Trigonal TaSn3Se8 from first principles

TaSn3Se8 was built from VSn3Se8 (P-3m1; itself made from SnSe2 by substitution) by replacing V by Ta.

Method
VASP relaxed the cell in rev-vdW-DF2, with PBE PAW potentials (Se, Sn_d, Ta_pv), a 500 eV cutoff, Gaussian smearing of 0.1 eV. That geometry also served for the hybrid HSE06 (VASP).

Computing times, on virtual CPUs of a shared Intel Xeon server
Method | k-points | One run
rev-vdW-DF2 (VASP) | 10×10×2 | 3.1 min on 16 CPUs
r2SCAN+rVV10 (VASP) | 10×10×2 | 6.2 min on 4 CPUs
TM (VASP) | 10×10×2 | 5.9 min on 4 CPUs
HSE06 (VASP) | 10×10×2 | 37 min on 16 CPUs
One run is the wall time to compute the 12-atom cell from scratch, at fixed geometry with those k-points, plus any analysis of its bands, orbitals and charges, which differs between methods. HSE06 (VASP) takes its exact exchange from every second k-point along each axis.

HSE06 tends to make a metal's bands too wide and its moments too large, so a GGA is often nearer to measurement. The density of states is a broadened average over interpolated bands, and can be 20% or more from the value at the Fermi level itself.

Structure
Trigonal, P-3m1 (No. 164), with a = 3.766 Å, c = 24.645 Å
Ta 1b (0, 0, 1/2)
Se 2d (2/3, 1/3, 0.1876), 2d (1/3, 2/3, 0.0663), 2d (2/3, 1/3, 0.4377), 2d (1/3, 2/3, 0.3202)
Sn 1a (0, 0, 0), 2c (0, 0, 0.2538)

Properties
Method | Formation energy (eV/atom) | Volume per atom (Å³) | Density of states within 0.4 eV of E_F (states/eV per atom)
rev-vdW-DF2 | −0.415 | 25.22 | 0.24
HSE06 | n/a | n/a | 0.16

It has no band gap in rev-vdW-DF2, and the states at the Fermi level are mainly Ta d and Se p. It has none in HSE06 either.